Relaxed structures: Zr2O

In Zr2O, a fraction x of the Zr atoms was replaced by Hf. Every composition used one cell of 12 atoms with 8 of these sites, and the atoms and the lattice relaxed.

Zr2O (Pnnm), relaxed in N12 (VASP):
{"group": "Pnnm", "cell": {"a": 5.126, "b": 5.664, "c": 3.206}, "sites": [["O", "2a", 0, 0, 0], ["Zr", "4g", 0.247, 0.3357, 0]]}

HfZr3O2 (C2/m), relaxed in PBEsol (our DFT code):
{"group": "C2/m", "cell": {"a": 10.202, "b": 6.357, "c": 7.613, "beta": 131.87}, "sites": [["Hf", "4i", 0.0482, 0.5, 0.3373], ["O", "2a", 0, 0, 0], ["O", "2b", 0, 0.5, 0], ["O", "4h", 0, 0.2539, 0.5], ["Zr", "4i", 0.0505, 0, 0.34], ["Zr", "8j", 0.2099, 0.2495, 0.1612]]}

Hf5Zr3O4 (Cm), relaxed in PBEsol (our DFT code):
{"group": "Cm", "cell": {"a": 10.143, "b": 6.32, "c": 7.588, "beta": 131.67}, "sites": [["Hf", "2a", 0.2897, 0, 0.3391], ["Hf", "4b", 0.0512, 0.2502, 0.8396], ["Hf", "4b", 0.4488, 0.2497, 0.1604], ["O", "2a", 0.0004, 0.5, 0.0005], ["O", "2a", 0.0016, 0, 0.0014], ["O", "4b", 0.4989, 0.2483, 0.5], ["Zr", "2a", 0.2102, 0, 0.6585], ["Zr", "2a", 0.2108, 0.5, 0.6608], ["Zr", "2a", 0.2896, 0.5, 0.3397]]}

Hf5Zr3O4 (Cm), relaxed in N12 (VASP):
{"group": "Cm", "cell": {"a": 10.114, "b": 6.335, "c": 7.541, "beta": 131.54}, "sites": [["Hf", "2a", 0.2909, 0, 0.3374], ["Hf", "4b", 0.0476, 0.2502, 0.8379], ["Hf", "4b", 0.4526, 0.2497, 0.1623], ["O", "2a", 0.0004, 0.5, 0.0004], ["O", "2a", 0.0028, 0, 0.0027], ["O", "4b", 0.4981, 0.2472, 0.4995], ["Zr", "2a", 0.2092, 0, 0.66], ["Zr", "2a", 0.2101, 0.5, 0.6628], ["Zr", "2a", 0.2901, 0.5, 0.3374]]}

Hf5Zr3O4 (Cm), relaxed in HSE06 (our DFT code):
{"group": "Cm", "cell": {"a": 10.222, "b": 6.347, "c": 7.66, "beta": 131.69}, "sites": [["Hf", "2a", 0.2905, 0, 0.3401], ["Hf", "4b", 0.0513, 0.2502, 0.84], ["Hf", "4b", 0.4483, 0.2497, 0.1597], ["O", "2a", 0.0009, 0.5, 0.0009], ["O", "2a", 0.0013, 0, 0.001], ["O", "4b", 0.499, 0.2485, 0.5004], ["Zr", "2a", 0.2097, 0, 0.6578], ["Zr", "2a", 0.2101, 0.5, 0.6598], ["Zr", "2a", 0.2902, 0.5, 0.3402]]}

Hf7ZrO4 (Cm), relaxed in PBEsol (our DFT code) (doubtful: two programs disagree under PBEsol):
{"group": "Cm", "cell": {"a": 10.106, "b": 6.296, "c": 7.584, "beta": 131.7}, "sites": [["Hf", "2a", 0.0387, 0.5, 0.8389], ["Hf", "2a", 0.0391, 0, 0.841], ["Hf", "2a", 0.4611, 0.5, 0.1595], ["Hf", "4b", 0.1983, 0.2501, 0.6598], ["Hf", "4b", 0.3019, 0.2503, 0.3404], ["O", "2a", 0.2503, 0, 0.5003], ["O", "2a", 0.2514, 0.5, 0.5012], ["O", "4b", 0.2489, 0.2517, 0.9999], ["Zr", "2a", 0.4611, 0, 0.1589]]}

Hf2O (Pnnm), relaxed in N12 (VASP):
{"group": "Pnnm", "cell": {"a": 5.016, "b": 5.628, "c": 3.145}, "sites": [["Hf", "4g", 0.241, 0.3392, 0], ["O", "2a", 0, 0, 0]]}
